Computed properties of MoVS3Se (Pm)

The starting structure is that of MoS2 (P6_3/mmc), with 1/2 of the Mo replaced by V and 1/4 of the S replaced by Se in one ordered arrangement.

r2SCAN+D3(BJ): meta-GGA DFT (our DFT code), gave the structure
HSE06+D3(BJ): hybrid DFT (our DFT code), at the r2SCAN+D3(BJ) geometry
rVV10: plane-wave DFT (our DFT code), relaxed for itself
HISS: hybrid DFT (our DFT code), at the r2SCAN+D3(BJ) geometry

Computing times, on virtual CPUs of a shared AMD EPYC server
Method | k-points | One run
r2SCAN+D3(BJ) (our DFT code) | 6×9×3 | 2.3 min on 1 CPU
r2SCAN+D3(BJ) (GPAW) | 6×9×3 | not given
rVV10 (our DFT code) | 6×9×3 | 92 s on 1 CPU
r2SCAN+D3(BJ)-ATM (our DFT code) | 6×9×3 | 79 s on 1 CPU
HSE06+D3(BJ) (our DFT code) | 6×9×3 | 4.2 min on 6 CPUs
HISS (our DFT code) | 6×9×3 | 2.8 min on 6 CPUs
One run is the wall time to compute the 12-atom cell from scratch, at fixed geometry with those k-points, plus any analysis of its bands, orbitals and charges, which differs between methods.

The formation energy's elemental references include the S8 molecule. HSE06+D3(BJ) tends to make a metal's bands too wide and its moments too large, so a GGA is often nearer to measurement. HISS tends to make a metal's bands too wide and its moments too large, so a GGA is often nearer to measurement. HISS is a doubly range-separated hybrid on PBE, with exact exchange only at middle range. The density of states is a broadened average over interpolated bands, and can be 20% or more from the value at the Fermi level itself.

Method | Formation energy (eV/atom) | Volume per atom (Å³) | Density of states within 0.4 eV of E_F (states/eV per atom)
r2SCAN+D3(BJ) | −0.975 | 18.20 | 0.51
HSE06+D3(BJ) | n/a | n/a | 0.33
rVV10 | −0.867 | 18.93 | 0.59
HISS | n/a | n/a | 0.27

It has no band gap in r2SCAN+D3(BJ), and the states at the Fermi level are mainly V d and Mo d. It has none in HSE06+D3(BJ) or HISS either.

The crystal is monoclinic (Pm). Its primitive cell in extended XYZ format, in Å:
12
Lattice="5.5614 0 0.029 0 3.2017 0 0.0683 0 12.2628" pbc="T T T"
S 0.94 0 7.599
S 1.839 1.601 4.655
S 0.923 0 10.619
S 1.85 1.601 1.675
S 3.793 1.601 7.694
S 4.698 0 4.643
V 1.002 0 3.162
V 4.685 0 9.13
Se 3.764 1.601 10.774
Se 4.71 0 1.518
Mo 1.871 1.601 9.112
Mo 3.702 1.601 3.17